Relaxed structures: TiCu

In TiCu, one Ti atom in 16 was replaced by Mn or Ta. All runs used one cell of 32 atoms, in which the atoms and the lattice relaxed.

TiCu (P4/nmm), relaxed in r2SCAN+rVV10:
{"group": "P4/nmm", "origin": 2, "cell": {"a": 3.09, "c": 5.85}, "sites": [["Cu", "2c", 0.25, 0.25, 0.391], ["Ti", "2c", 0.25, 0.25, 0.854]]}

Mn substituting for Ti in TiCu (P4/nmm), 1 in 16, spin-polarized, relaxed in r2SCAN:
{"group": "I4mm", "cell": {"a": 8.763, "c": 11.698}, "sites": [["Cu", "2a", 0, 0, 0.3203], ["Cu", "2a", 0, 0, 0.8223], ["Cu", "4b", 0, 0.5, 0.3213], ["Cu", "8c", 0.2498, 0.2498, 0.3198], ["Cu", "8d", 0, 0.2464, 0.9308], ["Cu", "8d", 0, 0.2498, 0.4288], ["Mn", "2a", 0, 0, 0.0571], ["Ti", "2a", 0, 0, 0.5518], ["Ti", "4b", 0, 0.5, 0.0523], ["Ti", "8c", 0.249, 0.249, 0.5505], ["Ti", "8d", 0, 0.2495, 0.6981], ["Ti", "8d", 0, 0.2508, 0.1973]]}

Mn substituting for Ti in TiCu (P4/nmm), 1 in 16, spin-polarized, relaxed in PBEsol:
{"group": "I4mm", "cell": {"a": 8.696, "c": 11.577}, "sites": [["Cu", "2a", 0, 0, 0.3193], ["Cu", "2a", 0, 0, 0.8223], ["Cu", "4b", 0, 0.5, 0.321], ["Cu", "8c", 0.2499, 0.2499, 0.3191], ["Cu", "8d", 0, 0.2418, 0.9333], ["Cu", "8d", 0, 0.2488, 0.4281], ["Mn", "2a", 0, 0, 0.0653], ["Ti", "2a", 0, 0, 0.5527], ["Ti", "4b", 0, 0.5, 0.0513], ["Ti", "8c", 0.2481, 0.2481, 0.5506], ["Ti", "8d", 0, 0.2482, 0.1946], ["Ti", "8d", 0, 0.2503, 0.6982]]}

Mn substituting for Ti in TiCu (P4/nmm), 1 in 16, spin-polarized, relaxed in r2SCAN+rVV10:
{"group": "I4mm", "cell": {"a": 8.731, "c": 11.667}, "sites": [["Cu", "2a", 0, 0, 0.3205], ["Cu", "2a", 0, 0, 0.8223], ["Cu", "4b", 0, 0.5, 0.3214], ["Cu", "8c", 0.2498, 0.2498, 0.3199], ["Cu", "8d", 0, 0.2462, 0.9308], ["Cu", "8d", 0, 0.2498, 0.4287], ["Mn", "2a", 0, 0, 0.0571], ["Ti", "2a", 0, 0, 0.5517], ["Ti", "4b", 0, 0.5, 0.0522], ["Ti", "8c", 0.2491, 0.2491, 0.5504], ["Ti", "8d", 0, 0.2496, 0.6982], ["Ti", "8d", 0, 0.2506, 0.1973]]}

Ta substituting for Ti in TiCu (P4/nmm), 1 in 16, relaxed in r2SCAN:
{"group": "I4mm", "cell": {"a": 8.781, "c": 11.742}, "sites": [["Cu", "2a", 0, 0, 0.3202], ["Cu", "2a", 0, 0, 0.82], ["Cu", "4b", 0, 0.5, 0.3207], ["Cu", "8c", 0.2498, 0.2498, 0.3204], ["Cu", "8d", 0, 0.2497, 0.4299], ["Cu", "8d", 0, 0.2512, 0.9285], ["Ta", "2a", 0, 0, 0.053], ["Ti", "2a", 0, 0, 0.552], ["Ti", "4b", 0, 0.5, 0.0517], ["Ti", "8c", 0.2498, 0.2498, 0.5521], ["Ti", "8d", 0, 0.2501, 0.6976], ["Ti", "8d", 0, 0.2516, 0.199]]}

Ta substituting for Ti in TiCu (P4/nmm), 1 in 16, relaxed in PBEsol:
{"group": "I4mm", "cell": {"a": 8.719, "c": 11.678}, "sites": [["Cu", "2a", 0, 0, 0.3199], ["Cu", "2a", 0, 0, 0.8198], ["Cu", "4b", 0, 0.5, 0.3204], ["Cu", "8c", 0.2498, 0.2498, 0.3201], ["Cu", "8d", 0, 0.2497, 0.4301], ["Cu", "8d", 0, 0.2514, 0.9287], ["Ta", "2a", 0, 0, 0.0533], ["Ti", "2a", 0, 0, 0.5523], ["Ti", "4b", 0, 0.5, 0.0521], ["Ti", "8c", 0.2497, 0.2497, 0.5524], ["Ti", "8d", 0, 0.2501, 0.6973], ["Ti", "8d", 0, 0.2516, 0.1987]]}

Ta substituting for Ti in TiCu (P4/nmm), 1 in 16, relaxed in r2SCAN+rVV10:
{"group": "I4mm", "cell": {"a": 8.751, "c": 11.708}, "sites": [["Cu", "2a", 0, 0, 0.3203], ["Cu", "2a", 0, 0, 0.82], ["Cu", "4b", 0, 0.5, 0.3208], ["Cu", "8c", 0.2498, 0.2498, 0.3205], ["Cu", "8d", 0, 0.2497, 0.4298], ["Cu", "8d", 0, 0.2513, 0.9284], ["Ta", "2a", 0, 0, 0.0528], ["Ti", "2a", 0, 0, 0.5519], ["Ti", "4b", 0, 0.5, 0.0516], ["Ti", "8c", 0.2498, 0.2498, 0.5521], ["Ti", "8d", 0, 0.2501, 0.6977], ["Ti", "8d", 0, 0.2516, 0.1991]]}

Ta substituting for Ti in TiCu (P4/nmm), 1 in 16, relaxed in HSE06:
{"group": "I4mm", "cell": {"a": 8.807, "c": 11.792}, "sites": [["Cu", "2a", 0, 0, 0.3199], ["Cu", "2a", 0, 0, 0.8199], ["Cu", "4b", 0, 0.5, 0.3206], ["Cu", "8c", 0.2497, 0.2497, 0.3203], ["Cu", "8d", 0, 0.2498, 0.43], ["Cu", "8d", 0, 0.2512, 0.9286], ["Ta", "2a", 0, 0, 0.054], ["Ti", "2a", 0, 0, 0.5534], ["Ti", "4b", 0, 0.5, 0.0526], ["Ti", "8c", 0.2496, 0.2496, 0.5533], ["Ti", "8d", 0, 0.2503, 0.6965], ["Ti", "8d", 0, 0.2521, 0.1978]]}
